Tetragonal Pt3Zn2Al from first principles

This crystal was modelled from Ni3Zn2Al (P4/mmm; itself made from NiZn by substitution) by replacing Ni by Pt.

We optimised the atoms and lattice with plane-wave PBE in Quantum ESPRESSO, keeping the symmetry. For comparison we relaxed it with the machine-learned potential PET-OMat-S.

Computing times, on virtual CPUs of a shared server
Method | k-points | One run
PBE (Quantum ESPRESSO) | 14×14×4 | 85 s on 6 CPUs
r2SCAN (VASP) | 14×14×4 | not given
PET-OMat-S | n/a | under 1 s on 1 CPU
One run is the wall time to compute the 6-atom cell from scratch, at fixed geometry with those k-points, plus any analysis of its bands, orbitals and charges, which differs between methods.

The density of states is a broadened average over interpolated bands, and can be 20% or more from the value at the Fermi level itself. A review of the runs doubts the density of states, as the k-mesh, or the interpolation on it, may be too coarse.

The crystal is tetragonal (P4/mmm). Its primitive cell in POSCAR format:
Pt3Zn2Al
1.0
2.8588 0 0
0 2.8588 0
0 0 10.7058
Al Pt Zn
1 3 2
Direct
0.5 0.5 0.5
0 0 0.6575
0 0 0
0 0 0.3425
0.5 0.5 0.8345
0.5 0.5 0.1655

Property | PBE | PET-OMat-S
Formation energy (eV/atom) | −0.713 | −0.725
Volume per atom (Å³) | 14.58 | 14.65
Bulk modulus (GPa) | n/a | 171
Density of states at E_F (states/eV per atom) | 0.24 | n/a

It has no band gap in PBE.

At 0 K, PET-OMat-S finds no imaginary vibration in a supercell of 24 atoms.